Tetragonal Ni3Zn2Al from first principles

The starting structure is that of NiZn (Pm-3m), with 1/3 of the Zn replaced by Al in one ordered arrangement.

Method
We optimised the atoms and lattice with plane-wave PBE in Quantum ESPRESSO, keeping the symmetry. For comparison we relaxed it with the machine-learned potential MACE-MPA-0.

Computing times, on virtual CPUs of a shared server
Method | k-points | One run
PBE (Quantum ESPRESSO) | 14×14×4 | 2.7 min on 8 CPUs
MACE-MPA-0 | n/a | under 1 s on 1 CPU
One run is the wall time to compute the 6-atom cell from scratch, at fixed geometry with those k-points, plus any analysis of its bands, orbitals and charges, which differs between methods.

The density of states is a broadened average over interpolated bands, and can be 20% or more from the value at the Fermi level itself. The properties listed below are for a state with no moment on Ni.

Structure
The crystal is tetragonal (P4/mmm). Its primitive cell in POSCAR format:
Ni3Zn2Al
1.0
2.7705 0 0
0 2.7705 0
0 0 9.4469
Al Ni Zn
1 3 2
Direct
0.5 0.5 0.5
0 0 0.6603
0 0 0
0 0 0.3397
0.5 0.5 0.8322
0.5 0.5 0.1678

Stability
At 0 K, PBE in the program VASP finds no imaginary vibration at the zone centre.

Properties
Property | Method and value
Formation energy (eV/atom) | PBE gives −0.374, MACE-MPA-0 gives −0.389
Volume per atom (Å³) | PBE gives 12.09, MACE-MPA-0 gives 12.12
Bulk modulus (GPa) | MACE-MPA-0 gives 142
Density of states at E_F (states/eV per atom) | PBE gives 0.49
Shear modulus (GPa) | MACE-MPA-0 gives 41
Highest phonon at Γ (cm⁻¹) | MACE-MPA-0 gives 300

It has no band gap in PBE, and the states at the Fermi level are mainly Ni d.